Cd2SnSiN4 (I-4)

This crystal was modelled from Zn2SnSiN4 (I-4) by replacing Zn by Cd.

We optimised the atoms and lattice with plane-wave PBEsol in our DFT code, keeping the symmetry. We then ran the hybrid HSE06 (our DFT code) on the result. For comparison we relaxed it with the machine-learned potential PET-OMAD-S and r2SCAN (our DFT code).

Computing times, on virtual CPUs of a shared AMD EPYC server
Method | k-points | One run
PBEsol (our DFT code) | 8×8×8 | 51 s on 1 CPU
r2SCAN (our DFT code) | 8×8×8 | 38 s on 1 CPU
mBEEF (VASP) | 8×8×8 | not given
HSE06 (our DFT code) | 4×4×4 | 50 s on 1 CPU
HISS (our DFT code) | 4×4×4 | 52 s on 1 CPU
RPA@r2SCAN (VASP) | n/a | not given
PET-OMAD-S | n/a | under 1 s on 1 CPU
One run is the wall time to compute the 8-atom cell from scratch, at fixed geometry with those k-points, plus any analysis of its bands, orbitals and charges, which differs between methods. The RPA's time for a cell covers about twenty starts of its program, on the primitive cell and several k-meshes, which count as one run.

data_Cd2SnSiN4
_symmetry_space_group_name_H-M 'I-4'
_symmetry_Int_Tables_number 82
_cell_length_a 4.904
_cell_length_b 4.904
_cell_length_c 8.963
_cell_angle_alpha 90
_cell_angle_beta 90
_cell_angle_gamma 90
loop_
_atom_site_label
_atom_site_fract_x
_atom_site_fract_y
_atom_site_fract_z
N1 0.2229 0.3085 0.1374
Si1 0 0.5 0.25
Cd1 0 0 0
Cd2 0.5 0 0.25
Sn1 0 0 0.5

Cd has 4 N at 2.24 to 2.27 Å; Si has 4 N at 1.76 Å; Sn has 4 N at 2.06 Å.

Property | PBEsol | HSE06 | PET-OMAD-S | r2SCAN
Band gap (eV) | 0.51 | 1.67 | n/a | 0.86
Formation energy (eV/atom) | −0.240 | n/a | −0.265 | −0.285
Volume per atom (Å³) | 13.47 | n/a | 13.52 | 13.58
Bulk modulus (GPa) | 155 | n/a | 148 | 159
Harmonic-mean electron mass (m_e) | 0.133 | n/a | n/a | 0.158
Harmonic-mean hole mass (m_e) | 0.99 | n/a | n/a | 1.02
Shear modulus (GPa) | 65 | n/a | 61 | 68

In PBEsol the gap is indirect; the valence edge is mainly N p; the conduction edge is mainly N s and Cd s. The hybrid HISS in our DFT code disagrees on the band gap, giving 2.41 eV. Local-orbital LDA in the program CP2K disagrees on the formation energy, giving −0.448 eV/atom.

At 0 K, PBEsol finds no imaginary vibration at the zone centre. The RPA's numerical error is about 5 meV per atom in a crystal with a clear gap and 15 in one without, or at times three times that, so it doesn't resolve smaller differences. In RPA@r2SCAN (VASP), at the PBEsol geometry and so with some strain energy, this crystal's formation energy from the elements is −0.240 eV/atom.